Relaxed structures: CuS

The amount of Sb in CuS was varied, by putting it in place of one Cu atom (3-fold site) in cells of 36 and 12 atoms. In each cell the atoms and the lattice relaxed.

Sb substituting for Cu (3-fold site) in CuS (P63/mmc), 5.56% Sb, relaxed in r2SCAN (VASP) (doubtful: the cell's symmetry or starting geometry may have kept it from a lower structure):
{"group": "P-62m", "cell": {"a": 6.672, "c": 16.206}, "sites": [["Cu", "2d", "1/3", "2/3", 0.5], ["Cu", "2e", 0, 0, 0.1438], ["Cu", "3f", 0, 0.6667, 0], ["Cu", "4h", "1/3", "2/3", 0.1437], ["Cu", "6i", 0, 0.6692, 0.3552], ["S", "1a", 0, 0, 0], ["S", "2c", "1/3", "2/3", 0], ["S", "3g", 0, 0.621, 0.5], ["S", "6i", 0, 0.3334, 0.1849], ["S", "6i", 0, 0.3347, 0.3147], ["Sb", "1b", 0, 0, 0.5]]}

Sb substituting for Cu (3-fold site) in CuS (P63/mmc), 5.56% Sb, relaxed in PBEsol (VASP) (doubtful: the cell's symmetry or starting geometry may have kept it from a lower structure):
{"group": "P-62m", "cell": {"a": 6.622, "c": 16.04}, "sites": [["Cu", "2d", "1/3", "2/3", 0.5], ["Cu", "2e", 0, 0, 0.1437], ["Cu", "3f", 0, 0.6667, 0], ["Cu", "4h", "1/3", "2/3", 0.1435], ["Cu", "6i", 0, 0.6702, 0.3557], ["S", "1a", 0, 0, 0], ["S", "2c", "1/3", "2/3", 0], ["S", "3g", 0, 0.6203, 0.5], ["S", "6i", 0, 0.3334, 0.1842], ["S", "6i", 0, 0.335, 0.3158], ["Sb", "1b", 0, 0, 0.5]]}

Sb substituting for Cu (3-fold site) in CuS (P63/mmc), 5.56% Sb, relaxed in LDA (CP2K) (doubtful: the cell's symmetry or starting geometry may have kept it from a lower structure):
{"group": "P-62m", "cell": {"a": 6.57, "c": 15.93}, "sites": [["Cu", "2d", "1/3", "2/3", 0.5], ["Cu", "2e", 0, 0, 0.1432], ["Cu", "3f", 0, 0.6667, 0], ["Cu", "4h", "1/3", "2/3", 0.143], ["Cu", "6i", 0, 0.6693, 0.3558], ["S", "1a", 0, 0, 0], ["S", "2c", "1/3", "2/3", 0], ["S", "3g", 0, 0.6198, 0.5], ["S", "6i", 0, 0.3334, 0.1837], ["S", "6i", 0, 0.3349, 0.3159], ["Sb", "1b", 0, 0, 0.5]]}

Sb substituting for Cu (3-fold site) in CuS (P63/mmc), 16.7% Sb, relaxed in r2SCAN (VASP) (doubtful: the cell's symmetry or starting geometry may have kept it from a lower structure):
12
Lattice="4.0602 0 0 -2.0301 3.5162 0 0 0 16.2097" pbc="T T T"
S 0 0 1
Cu 0 2.344 1.407
Sb 2.03 1.172 4.052
S 0 2.344 4.052
Cu 0 2.344 6.698
S 0 0 7.105
S 0 0 9.232
Cu 2.03 1.172 9.86
S 2.03 1.172 12.157
Cu 0 2.344 12.157
Cu 2.03 1.172 14.455
S 0 0 15.083

Sb substituting for Cu (3-fold site) in CuS (P63/mmc), 16.7% Sb, relaxed in PBEsol (VASP) (doubtful: the cell's symmetry or starting geometry may have kept it from a lower structure):
12
Lattice="4.0338 0 0 -2.0169 3.4934 0 0 0 15.7995" pbc="T T T"
S 0 0 1.052
Cu 0 2.329 1.488
Sb 2.017 1.164 3.95
S 0 2.329 3.95
Cu 0 2.329 6.412
S 0 0 6.848
S 0 0 8.985
Cu 2.017 1.164 9.577
S 2.017 1.164 11.85
Cu 0 2.329 11.85
Cu 2.017 1.164 14.122
S 0 0 14.714

Sb substituting for Cu (3-fold site) in CuS (P63/mmc), 16.7% Sb, relaxed in LDA (CP2K) (doubtful: the cell's symmetry or starting geometry may have kept it from a lower structure):
12
Lattice="3.9965 0 0 -1.9983 3.4611 0 0 0 15.7063" pbc="T T T"
S 0 0 1.046
Cu 0 2.307 1.486
Sb 1.998 1.154 3.927
S 0 2.307 3.927
Cu 0 2.307 6.367
S 0 0 6.807
S 0 0 8.941
Cu 1.998 1.154 9.525
S 1.998 1.154 11.78
Cu 0 2.307 11.78
Cu 1.998 1.154 14.035
S 0 0 14.619
